Nd2FeIrO6 (P4/mmm)

This crystal was built from Nd2FeCoO6 (P4/mmm; itself made from NdCoO3 by substitution) by replacing Co by Ir.

We optimised the atoms and lattice with plane-wave PBEsol in VASP, keeping the symmetry. For comparison we relaxed it with the machine-learned potential PET-OMat-S.

Computing times, on virtual CPUs of a shared Intel Xeon server
Method | k-points | One run
PBEsol (VASP) | 8×8×4 | 3.3 min on 8 CPUs
PET-OMat-S | n/a | under 1 s on 1 CPU
One run is the wall time to compute the 10-atom cell from scratch, at fixed geometry with those k-points, plus any analysis of its bands, orbitals and charges, which differs between methods.

A machine-learned potential finds that this structure, once disturbed, distorts and gains at least 255 meV per atom. PBEsol often misses the gap of magnetic compounds like this one. PBEsol: Without U the 4f levels lie too near the Fermi level. The density of states is a broadened average over interpolated bands, and can be 20% or more from the value at the Fermi level itself. The spins were started parallel, and another order may lie lower.

The crystal is tetragonal (P4/mmm). Its primitive cell in POSCAR format:
Nd2FeIrO6
1.0
3.8811 0 0
0 3.8811 0
0 0 7.7514
O Fe Ir Nd
6 1 1 2
Direct
0.5 0.5 0.7453
0 0.5 0
0.5 0 0
0.5 0.5 0.2547
0 0.5 0.5
0.5 0 0.5
0.5 0.5 0.5
0.5 0.5 0
0 0 0.7369
0 0 0.2631

Property | Method and value
Formation energy (eV/atom) | PBEsol gives −2.027
Spin moment per atom (μB) | PBEsol gives 1.01
Volume per atom (Å³) | PBEsol gives 11.68, PET-OMat-S gives 12.45
Density of states at E_F (states/eV per atom) | PBEsol gives 1.87

It has no band gap in PBEsol, and the states at the Fermi level are mainly Nd f.

At 0 K, PET-OMat-S finds it unstable, with imaginary vibration at the zone centre (down to 297i cm⁻¹).